Tetragonal Zr4InGa from first principles

Zr4InGa was built from Zr4ZnGa (I422) by replacing Zn by In.

How was it computed?
The geometry is from r2SCAN (our DFT code, 500 eV cutoff) under symmetry constraints. Values from PBEsol (our DFT code) follow a separate relaxation.

Computing times, on virtual CPUs of a shared AMD EPYC server
Method | k-points | One run
r2SCAN (our DFT code) | 9×9×9 | 71 s on 1 CPU
PBEsol (our DFT code) | 9×9×9 | 44 s on 1 CPU
SCAN (VASP) | 9×9×9 | not given
TM (VASP) | 9×9×9 | not given
HSE06 (our DFT code) | 7×7×7 | 53 s on 6 CPUs
HISS (our DFT code) | 7×7×7 | 2.2 min on 6 CPUs
One run is the wall time to compute the 6-atom cell from scratch, at fixed geometry with those k-points, plus any analysis of its bands, orbitals and charges, which differs between methods.

The plasma energy is the unscreened one, from the bands' slopes on the Fermi surface, which was sampled on a fine grid of its own, and not on the k-mesh. It is not the plasmon's energy, which is shifted by transitions between bands. Among metals that have been measured, Drude fits to optical data mostly come within 10% of such values for simple and noble metals. They are up to about 40% lower for transition metals and their compounds, and lower still for strongly correlated ones. The mean over directions is a root mean square. The resistivity is only the part that phonons cause in a perfect, ordered crystal, by the Boltzmann equation with harmonic phonons and no thermal expansion. In tests, half of 74 compounds measured 1.1 to 2 times r2SCAN's value, or 1.2 to 2.1 times PBEsol's, in part from their defects. A quarter measured more, carbides often several times as much, and a few about a third less than was computed. The mean over directions is the inverse of the mean conductivity, and is near a polycrystal's value.

Where are the atoms?
The crystal is tetragonal, I422 (No. 97), with a = 6.869 Å, c = 5.521 Å. Its sites are In 2a (0, 0, 0); Ga 2b (0, 0, 1/2); Zr 8j (0.349, 0.151, 1/4).

What is known of its stability?
At 0 K, r2SCAN finds no imaginary vibration in a supercell of 48 atoms.

What does the calculation predict?
Property | r2SCAN | PBEsol
Formation energy (eV/atom) | −0.375 | −0.335
Volume per atom (Å³) | 21.71 | 21.00
Resistivity from phonons at 300 K (mean over directions), in μΩ cm | 42.5 | 42.5
Drude plasma energy (mean over directions), in eV | 3.79 | 3.71

It has no band gap in r2SCAN, and the states at the Fermi level are mainly Zr d. It has none in HSE06 or HISS either.